Crystal record: CoIrNiAl (Pmmm)

CoIrNiAl was modelled from CoPtNiAl (Pmmm; itself made from NiAl by substitution) by replacing Pt by Ir.

PBEsol: plane-wave DFT (VASP), gave the structure
PET-OMat-S: machine-learned potential, relaxed for itself
r2SCAN: meta-GGA DFT (VASP), at the PBEsol geometry

Computing times, on virtual CPUs of a shared server
Method | k-points | One run
PBEsol (VASP) | 10×11×11 | 3.5 min on 1 CPU
r2SCAN (VASP) | 10×11×11 | 11 min on 2 CPUs
PET-OMat-S | n/a | under 1 s on 1 CPU
One run is the wall time to compute the 4-atom cell from scratch, at fixed geometry with those k-points, plus any analysis of its bands, orbitals and charges, which differs between methods.

The plasma energy is the unscreened one, from the bands' slopes on the Fermi surface, which was sampled on a fine grid of its own, and not on the k-mesh. It is not the plasmon's energy, which is shifted by transitions between bands. Among metals that have been measured, Drude fits to optical data mostly come within 10% of such values for simple and noble metals. They are up to about 40% lower for transition metals and their compounds, and lower still for strongly correlated ones. The mean over directions is a root mean square. Spin-orbit coupling can matter with Ir: in tests on metals with 5d elements, it lowered the plasma energy by 5% typically and 17% at most. Bulk CoIrNiAl was computed with parallel spins. At its relaxed geometry under PBEsol, the lower of two antiparallel starts ends within 15 meV per magnetic atom, so the true order is left open.

The crystal is orthorhombic (Pmmm). Its primitive cell in POSCAR format:
CoIrNiAl
1.0
3.6516 0 0
0 3.6634 0
0 0 3.5846
Al Co Ni Ir
1 1 1 1
Direct
0.5 0 0.5
0 0.5 0.5
0 0 0
0.5 0.5 0

Method | Formation energy (eV/atom) | Spin moment per atom (μB) | Volume per atom (Å³) | Drude plasma energy (mean over directions), in eV
PBEsol | −0.335 | 0.35 | 11.99 | 4.86
PET-OMat-S | −0.345 | n/a | 12.39 | n/a
r2SCAN | n/a | 0.59 | n/a | n/a

It has no band gap in PBEsol, and the states at the Fermi level are mainly Co d, Ir d and Ni d.

At 0 K, PBEsol finds no imaginary vibration at the zone centre.